Computed properties of In2GaSe2S (Cm)

The starting structure is that of InSe (R3m), with 1/3 of the In replaced by Ga and 1/3 of the Se replaced by S in one ordered arrangement.

PBE+D3(BJ): plane-wave DFT (VASP), gave the structure
HSE06@PBE: hybrid DFT (GPAW), at the PBE+D3(BJ) geometry
MACE-MPA-0+D3(BJ): machine-learned potential, relaxed for itself

Computing times, on virtual CPUs of a shared server
Method | k-points | One run
PBE+D3(BJ) (VASP) | 7×7×7 | not given
HSE06@PBE (GPAW) | 4×4×4 | 22 min on 8 CPUs
MACE-MPA-0+D3(BJ) | n/a | under 1 s on 1 CPU
One run is the wall time to compute the 12-atom cell from scratch, at fixed geometry with those k-points, plus any analysis of its bands, orbitals and charges, which differs between methods.

The formation energy's elemental references include the S8 molecule.

The crystal is monoclinic (Cm). Its primitive cell in extended XYZ format, in Å:
12
Lattice="0 -3.8834 0 -8.2057 1.9417 -0.0221 -1.3619 1.9417 -10.0183" pbc="T T T"
S -1.897 -1.942 -5.294
S -2.285 0 -8.854
Ga -1.417 1.942 -9.999
Ga -0.503 -1.942 -3.379
Se -1.435 0 -2.081
Se -4.628 -1.942 -2.768
Se -4.908 0 -6.1
Se -5.456 1.942 -9.508
In -5.653 -1.942 -0.347
In -6.103 0 -3.745
In -6.381 1.942 -7.063
In -0.929 0 -6.648

Property | Method and value
Band gap (eV) | PBE+D3(BJ) gives 0.42, HSE06@PBE gives 1.06
Formation energy (eV/atom) | PBE+D3(BJ) gives −0.518, MACE-MPA-0+D3(BJ) gives −0.546
Volume per atom (Å³) | PBE+D3(BJ) gives 26.59, MACE-MPA-0+D3(BJ) gives 27.54
Bulk modulus (GPa) | MACE-MPA-0+D3(BJ) gives 30

In PBE+D3(BJ) the gap is direct; the valence edge is mainly Se p and S p.

At 0 K, MACE-MPA-0+D3(BJ) finds no imaginary vibration in a supercell of 24 atoms.